Trigonal SnGe3Si from first principles

The starting structure is that of Ge (Fd-3m), with 1/5 of the Ge replaced by Si and 1/5 of the Ge replaced by Sn in one ordered arrangement.

VASP relaxed the cell in LDA, with PBE PAW potentials (Si, Ge_d, Sn_d), a 520 eV cutoff, Gaussian smearing of 0.1 eV. A copy was also relaxed with the machine-learned potential PET-MAD-S 1.6.

Computing times, on virtual CPUs of a shared server
Method | k-points | One run
LDA (VASP) | 9×9×9 | 2.9 min on 8 CPUs
PET-MAD-S 1.6 | n/a | under 1 s on 1 CPU
One run is the wall time to compute the 10-atom cell from scratch, at fixed geometry with those k-points, plus any analysis of its bands, orbitals and charges, which differs between methods.

The density of states is a broadened average over interpolated bands, and can be 20% or more from the value at the Fermi level itself.

Formation energy (eV/atom): LDA gives 0.062, PET-MAD-S 1.6 gives 0.060
Volume per atom (Å³): LDA gives 23.83, PET-MAD-S 1.6 gives 24.60
Bulk modulus (GPa): PET-MAD-S 1.6 gives 61
Density of states at E_F (states/eV per atom): LDA gives 0.06

It has no band gap in LDA.

At 0 K, PET-MAD-S 1.6 finds no imaginary vibration in a supercell of 40 atoms. In LDA it is unstable against its elements.

The crystal is trigonal, R3m (No. 160, hexagonal axes), with a = 4.066 Å, c = 49.938 Å. Its sites are Si 3a (0, 0, 0.4032), 3a (0, 0, 0.1967); Ge 3a (0, 0, 0.3557), 3a (0, 0, 0.7511), 3a (0, 0, 0.8000), 3a (0, 0, 0.1489), 3a (0, 0, 0.5445), 3a (0, 0, 0.9504); Sn 3a (0, 0, 0.0024), 3a (0, 0, 0.5971).